Relaxed structures: Ge3SiO8

Biaxial strain was applied to Ge3SiO8 in the (010) plane. Positive strain is tensile. Indices refer to the conventional cell of the ordered crystal (C2). On the tetragonal axes of the simpler crystal in which Si and Ge aren't told apart, (010) is of the type {110}. The atoms and the rest of the lattice relaxed, so that the only stress is the imposed one.

Ge3SiO8 (C2), relaxed in PBE (VASP):
{"group": "C2", "cell": {"a": 7.205, "b": 7.196, "c": 7.203, "beta": 90.1}, "sites": [["Ge", "2a", 0, 0.1874, 0], ["Ge", "4c", 0.1864, 0.5009, 0.7456], ["O", "4c", 0.0348, 0.3138, 0.793], ["O", "4c", 0.0468, 0.6915, 0.6847], ["O", "4c", 0.1762, 0.9491, 0.4484], ["O", "4c", 0.1939, 0.0433, 0.0447], ["Si", "2b", 0, 0.8153, 0.5]]}

Ge3SiO8 (C2), -1.6% biaxial strain in the (010) plane, relaxed in PBE (VASP):
{"group": "C2", "cell": {"a": 7.09, "b": 7.244, "c": 7.088, "beta": 90.1}, "sites": [["Ge", "2a", 0, 0.1853, 0], ["Ge", "4c", 0.1813, 0.501, 0.7456], ["O", "4c", 0.0292, 0.3129, 0.79], ["O", "4c", 0.0416, 0.6931, 0.6882], ["O", "4c", 0.1798, 0.951, 0.4524], ["O", "4c", 0.1969, 0.0407, 0.041], ["Si", "2b", 0, 0.8173, 0.5]]}

Ge3SiO8 (C2), -0.8% biaxial strain in the (010) plane, relaxed in PBE (VASP):
{"group": "C2", "cell": {"a": 7.147, "b": 7.222, "c": 7.146, "beta": 90.1}, "sites": [["Ge", "2a", 0, 0.1864, 0], ["Ge", "4c", 0.184, 0.501, 0.7456], ["O", "4c", 0.0321, 0.3134, 0.7916], ["O", "4c", 0.0442, 0.6923, 0.6864], ["O", "4c", 0.178, 0.95, 0.4504], ["O", "4c", 0.1953, 0.0421, 0.0429], ["Si", "2b", 0, 0.8162, 0.5]]}

Ge3SiO8 (C2), +0.8% biaxial strain in the (010) plane, relaxed in PBE (VASP):
{"group": "C2", "cell": {"a": 7.263, "b": 7.17, "c": 7.261, "beta": 90.1}, "sites": [["Ge", "2a", 0, 0.1884, 0], ["Ge", "4c", 0.1888, 0.5009, 0.7456], ["O", "4c", 0.0373, 0.3144, 0.7946], ["O", "4c", 0.0494, 0.6908, 0.6829], ["O", "4c", 0.1744, 0.9482, 0.4463], ["O", "4c", 0.1924, 0.0444, 0.0465], ["Si", "2b", 0, 0.8143, 0.5]]}

Ge3SiO8 (C2), +1.6% biaxial strain in the (010) plane, relaxed in PBE (VASP):
{"group": "C2", "cell": {"a": 7.32, "b": 7.141, "c": 7.318, "beta": 90.1}, "sites": [["Ge", "2a", 0, 0.1895, 0], ["Ge", "4c", 0.1912, 0.5008, 0.7456], ["O", "4c", 0.04, 0.3148, 0.7961], ["O", "4c", 0.052, 0.69, 0.6811], ["O", "4c", 0.1726, 0.9474, 0.4442], ["O", "4c", 0.1909, 0.0456, 0.0483], ["Si", "2b", 0, 0.8133, 0.5]]}

Ge3SiO8 (C2), +1.6% biaxial strain in the (010) plane, other dimensions held, relaxed in PBE (VASP):
{"group": "C2", "cell": {"a": 7.32, "b": 7.196, "c": 7.318, "beta": 90.1}, "sites": [["Ge", "2a", 0, 0.1911, 0], ["Ge", "4c", 0.1918, 0.5008, 0.7457], ["O", "4c", 0.0407, 0.3163, 0.7968], ["O", "4c", 0.0532, 0.6887, 0.6803], ["O", "4c", 0.1719, 0.9452, 0.4433], ["O", "4c", 0.1904, 0.0476, 0.0487], ["Si", "2b", 0, 0.8116, 0.5]]}
